Relaxed structures: TiPdZn2

Films of TiPdZn2 with (110) faces were cut to different thicknesses. Each has the bulk's composition, and bare surfaces. The in-plane lattice was held at the bulk's, and all atoms relaxed.

The (110) surface of TiPdZn2 (F-43m), 4.3 Å film, relaxed in r2SCAN:
8
Lattice="6.1427 0 0 0 4.3435 0 0 0 15.1592" pbc="T T F"
Zn 1.649 0 6.073
Pd 4.433 0 6.301
Zn 0.057 2.172 6.478
Ti 3.075 2.172 6.953
Ti 0.003 0 8.206
Zn 3.129 0 8.682
Pd 1.362 2.172 8.858
Zn 4.721 2.172 9.086

The (110) surface of TiPdZn2 (F-43m), 4.3 Å film, relaxed in PBEsol:
8
Lattice="6.1078 0 0 0 4.3189 0 0 0 15.1592" pbc="T T F"
Zn 1.648 0 6.074
Pd 4.411 0 6.323
Zn 0.028 2.159 6.479
Ti 3.075 2.159 6.96
Ti 0.021 0 8.199
Zn 3.082 0 8.68
Pd 1.357 2.159 8.836
Zn 4.702 2.159 9.085

The (110) surface of TiPdZn2 (F-43m), 4.3 Å film, relaxed in r2SCAN+SOC:
8
Lattice="6.1425 0 0 0 4.3434 0 0 0 15.1592" pbc="T T F"
Zn 1.648 0 6.071
Pd 4.434 0 6.303
Zn 0.057 2.172 6.476
Ti 3.074 2.172 6.953
Ti 0.003 0 8.206
Zn 3.129 0 8.683
Pd 1.362 2.172 8.856
Zn 4.72 2.172 9.088

The (110) surface of TiPdZn2 (F-43m), 6.5 Å film, relaxed in r2SCAN:
12
Lattice="6.1427 0 0 0 4.3435 0 0 0 17.3183" pbc="T T F"
Zn 1.446 0 6.231
Ti 3.048 2.172 6.528
Zn 0.013 2.172 6.561
Pd 4.625 0 6.652
Ti 0.089 0 8.659
Zn 3.031 0 8.659
Pd 1.661 2.172 8.659
Zn 4.598 2.172 8.659
Pd 4.625 0 10.667
Zn 0.013 2.172 10.758
Ti 3.048 2.172 10.79
Zn 1.446 0 11.087

The (110) surface of TiPdZn2 (F-43m), 6.5 Å film, relaxed in PBEsol:
12
Lattice="6.1078 0 0 0 4.3189 0 0 0 17.3183" pbc="T T F"
Zn 1.44 0 6.259
Ti 3.043 2.159 6.544
Zn 0.007 2.159 6.565
Pd 4.596 0 6.656
Ti 0.09 0 8.659
Zn 3.01 0 8.659
Pd 1.639 2.159 8.659
Zn 4.574 2.159 8.659
Pd 4.596 0 10.662
Zn 0.007 2.159 10.753
Ti 3.043 2.159 10.774
Zn 1.44 0 11.06

The (110) surface of TiPdZn2 (F-43m), 6.5 Å film, relaxed in r2SCAN+SOC:
12
Lattice="6.1425 0 0 0 4.3434 0 0 0 17.3183" pbc="T T F"
Zn 1.444 0 6.229
Ti 3.048 2.172 6.529
Zn 0.014 2.172 6.557
Pd 4.626 0 6.652
Ti 0.089 0 8.659
Zn 3.031 0 8.659
Pd 1.658 2.172 8.659
Zn 4.599 2.172 8.659
Pd 4.626 0 10.667
Zn 0.014 2.172 10.761
Ti 3.048 2.172 10.789
Zn 1.444 0 11.089

The (110) surface of TiPdZn2 (F-43m), 8.6 Å film, relaxed in r2SCAN:
16
Lattice="6.1427 0 0 0 4.3435 0 0 0 19.4775" pbc="T T F"
Zn 1.541 0 6.375
Ti 3.108 2.172 6.459
Pd 4.554 0 6.615
Zn 6.097 2.172 6.565
Ti 0.016 0 8.596
Pd 1.629 2.172 8.606
Zn 3.074 0 8.741
Zn 4.553 2.172 8.673
Zn 0.002 2.172 10.737
Zn 1.481 0 10.805
Pd 4.7 0 10.872
Ti 3.087 2.172 10.882
Zn 3.026 0 12.912
Pd 1.482 2.172 12.862
Ti 0.036 0 13.019
Zn 4.613 2.172 13.102

The (110) surface of TiPdZn2 (F-43m), 8.6 Å film, relaxed in PBEsol:
16
Lattice="6.1078 0 0 0 4.3189 0 0 0 19.4775" pbc="T T F"
Zn 1.531 0 6.4
Ti 3.094 2.159 6.48
Pd 4.528 0 6.624
Zn 6.061 2.159 6.578
Ti 0.017 0 8.606
Pd 1.616 2.159 8.613
Zn 3.056 0 8.747
Zn 4.527 2.159 8.676
Zn 0.002 2.159 10.73
Zn 1.473 0 10.801
Pd 4.67 0 10.864
Ti 3.071 2.159 10.872
Zn 3.007 0 12.9
Pd 1.474 2.159 12.853
Ti 0.04 0 12.997
Zn 4.585 2.159 13.077

The (110) surface of TiPdZn2 (F-43m), 8.6 Å film, relaxed in r2SCAN+SOC:
16
Lattice="6.1425 0 0 0 4.3434 0 0 0 19.4775" pbc="T T F"
Zn 1.537 0 6.368
Ti 3.105 2.172 6.461
Pd 4.557 0 6.616
Zn 6.1 2.172 6.565
Ti 0.017 0 8.596
Pd 1.628 2.172 8.61
Zn 3.073 0 8.737
Zn 4.554 2.172 8.673
Zn 0.001 2.172 10.74
Zn 1.483 0 10.804
Pd 4.699 0 10.868
Ti 3.088 2.172 10.882
Zn 3.029 0 12.913
Pd 1.486 2.172 12.861
Ti 0.034 0 13.017
Zn 4.608 2.172 13.11

The (110) surface of TiPdZn2 (F-43m), 10.8 Å film, relaxed in r2SCAN:
20
Lattice="6.1427 0 0 0 4.3435 0 0 0 21.6367" pbc="T T F"
Zn 1.516 0 6.314
Ti 3.088 2.172 6.498
Zn 6.105 2.172 6.547
Pd 4.571 0 6.609
Ti 0.032 0 8.579
Pd 1.594 2.172 8.622
Zn 3.06 0 8.692
Zn 4.6 2.172 8.696
Zn 1.498 0 10.818
Pd 4.648 0 10.818
Zn 0.028 2.172 10.818
Ti 3.05 2.172 10.818
Zn 3.06 0 12.945
Zn 4.6 2.172 12.94
Pd 1.594 2.172 13.015
Ti 0.032 0 13.057
Pd 4.571 0 15.028
Ti 3.088 2.172 15.139
Zn 6.105 2.172 15.09
Zn 1.516 0 15.323

The (110) surface of TiPdZn2 (F-43m), 10.8 Å film, relaxed in PBEsol:
20
Lattice="6.1078 0 0 0 4.3189 0 0 0 21.6367" pbc="T T F"
Zn 1.51 0 6.355
Ti 3.082 2.159 6.526
Pd 4.542 0 6.62
Zn 6.063 2.159 6.568
Ti 0.031 0 8.593
Pd 1.581 2.159 8.631
Zn 3.042 0 8.705
Zn 4.574 2.159 8.711
Zn 1.488 0 10.818
Pd 4.622 0 10.818
Zn 0.031 2.159 10.818
Ti 3.031 2.159 10.818
Zn 3.042 0 12.932
Zn 4.574 2.159 12.925
Ti 0.031 0 13.043
Pd 1.581 2.159 13.006
Pd 4.542 0 15.017
Ti 3.082 2.159 15.111
Zn 6.063 2.159 15.069
Zn 1.51 0 15.282

The (110) surface of TiPdZn2 (F-43m), 10.8 Å film, relaxed in r2SCAN+SOC:
20
Lattice="6.1425 0 0 0 4.3434 0 0 0 21.6367" pbc="T T F"
Zn 1.51 0 6.306
Ti 3.084 2.172 6.5
Zn 6.108 2.172 6.543
Pd 4.572 0 6.609
Ti 0.033 0 8.579
Pd 1.594 2.172 8.625
Zn 3.06 0 8.69
Zn 4.602 2.172 8.694
Zn 1.499 0 10.818
Pd 4.649 0 10.818
Zn 0.027 2.172 10.818
Ti 3.053 2.172 10.818
Zn 3.06 0 12.946
Zn 4.602 2.172 12.943
Pd 1.594 2.172 13.011
Ti 0.033 0 13.057
Pd 4.572 0 15.028
Ti 3.084 2.172 15.137
Zn 6.108 2.172 15.093
Zn 1.51 0 15.331
